Computed properties of Ba2CaLaSb2 (P-4m2)

Ba2CaLaSb2 was built from BaCaSb (P4/nmm) by replacing 50% of the Ca by Sc in an ordered pattern, then replacing Sc by La.

We optimised the atoms and lattice with plane-wave r2SCAN in our DFT code, keeping the symmetry. For comparison we relaxed it with the hybrid HSE06 (our DFT code), PBEsol (our DFT code) and the machine-learned potential PET-MAD-S 1.6.

Computing times, on virtual CPUs of a shared AMD EPYC server
Method | k-points | One run
r2SCAN (our DFT code) | 8×8×5 | 77 s on 1 CPU
r2SCAN (VASP) | 8×8×5 | not given
PBEsol (our DFT code) | 8×8×5 | 48 s on 1 CPU
r2SCAN+SOC (our DFT code) | 8×8×5 | 97 s on 2 CPUs
r2SCAN-L (VASP) | 8×8×5 | not given
HISS (our DFT code) | 7×7×4 | 80 s on 6 CPUs
HSE06 (our DFT code) | 7×7×4 | 66 s on 6 CPUs
PET-MAD-S 1.6 | n/a | under 1 s on 1 CPU
One run is the wall time to compute the 6-atom cell from scratch, at fixed geometry with those k-points, plus any analysis of its bands, orbitals and charges, which differs between methods.

HSE06 tends to make a metal's bands too wide and its moments too large, so a GGA is often nearer to measurement. The density of states is a broadened average over interpolated bands, and can be 20% or more from the value at the Fermi level itself. A review of the runs doubts the density of states, as the average over energy may be far from the value at the Fermi level itself, and can even change the other way.

The crystal is tetragonal (P-4m2). Its primitive cell in extended XYZ format, in Å:
6
Lattice="0 -4.9681 0 4.9681 0 0 0 0 9.3682" pbc="T T T"
La 0 0 0
Ca 2.484 -2.484 0
Sb 2.484 0 7.06
Sb 0 -2.484 2.309
Ba 2.484 0 3.29
Ba 0 -2.484 6.078

At 0 K, r2SCAN finds it unstable, with imaginary vibration at the zone centre (down to 44i cm⁻¹).

Property | Method and value
Formation energy (eV/atom) | r2SCAN gives −0.987, HSE06 gives −0.929, PBEsol gives −0.825, PET-MAD-S 1.6 gives −1.043
Volume per atom (Å³) | r2SCAN gives 38.54, HSE06 gives 38.63, PBEsol gives 36.49, PET-MAD-S 1.6 gives 37.64
Density of states at E_F (states/eV per atom) | r2SCAN gives 1.41, HSE06 gives 1.23, PBEsol gives 1.65
Highest phonon at Γ (cm⁻¹) | r2SCAN gives 161, HSE06 gives 168, PBEsol gives 165, PET-MAD-S 1.6 gives 165

It has no band gap in r2SCAN. It has none in HISS or HSE06 either.